Relaxed structures: PdSe2

Films of PdSe2 with (110) faces were cut to different thicknesses. Each has the bulk's composition, and bare surfaces. The in-plane lattice was held at the bulk's, and all atoms relaxed.

The (110) surface of PdSe2 (Pa-3), 4.4 Å film, relaxed in PBE (VASP):
12
Lattice="6.2677 0 0 0 8.8638 0 0 0 17.209" pbc="T T F"
Se 3.976 4.042 6.138
Pd 6.091 4.039 7.441
Se 2.272 1.199 7.865
Se 2.401 4.266 7.9
Se 4.026 8.441 7.856
Pd 0.037 0.38 8.446
Pd 3.171 6.393 8.763
Se 5.535 2.507 9.309
Se 5.405 5.573 9.344
Se 0.892 7.195 9.353
Pd 2.957 2.733 9.768
Se 0.842 2.731 11.071

The (110) surface of PdSe2 (Pa-3), 6.6 Å film, relaxed in PBE (VASP):
18
Lattice="6.2677 0 0 0 8.8638 0 0 0 19.4076" pbc="T T F"
Se 4.065 4.607 6.507
Se 2.344 1.04 7.576
Se 3.876 8.055 7.602
Pd 6.257 4.511 7.675
Pd 6.235 0.168 7.823
Se 2.508 4.548 8.306
Se 5.526 2.37 8.679
Pd 3.134 2.291 9.704
Se 5.518 5.798 9.72
Pd 3.134 6.722 9.704
Se 0.75 7.647 9.687
Se 0.742 2.212 10.729
Se 3.76 0.033 11.102
Pd 0.033 4.413 11.584
Pd 0.01 0.07 11.733
Se 3.923 3.541 11.832
Se 2.392 5.39 11.806
Se 2.203 8.838 12.901

The (110) surface of PdSe2 (Pa-3), 8.8 Å film, relaxed in PBE (VASP):
24
Lattice="6.2677 0 0 0 8.8638 0 0 0 21.6062" pbc="T T F"
Se 4.064 4.756 6.479
Se 2.3 1.052 7.573
Pd 0.015 4.6 7.601
Se 3.892 8.106 7.644
Pd 6.206 0.192 7.945
Se 2.51 4.646 8.261
Se 5.473 2.454 8.58
Pd 3.066 2.351 9.671
Pd 3.161 6.761 9.722
Se 5.555 5.726 9.776
Se 0.729 7.655 9.811
Se 0.636 2.329 10.607
Se 3.77 0.061 10.999
Se 3.863 3.599 11.796
Se 2.422 5.528 11.83
Pd 6.2 0.039 11.935
Pd 0.028 4.492 11.884
Se 2.339 8.8 13.026
Se 5.643 6.608 13.345
Pd 3.072 2.198 13.662
Se 5.434 1.338 14.034
Se 0.758 3.148 13.962
Pd 3.149 6.654 14.005
Se 0.93 6.497 15.128
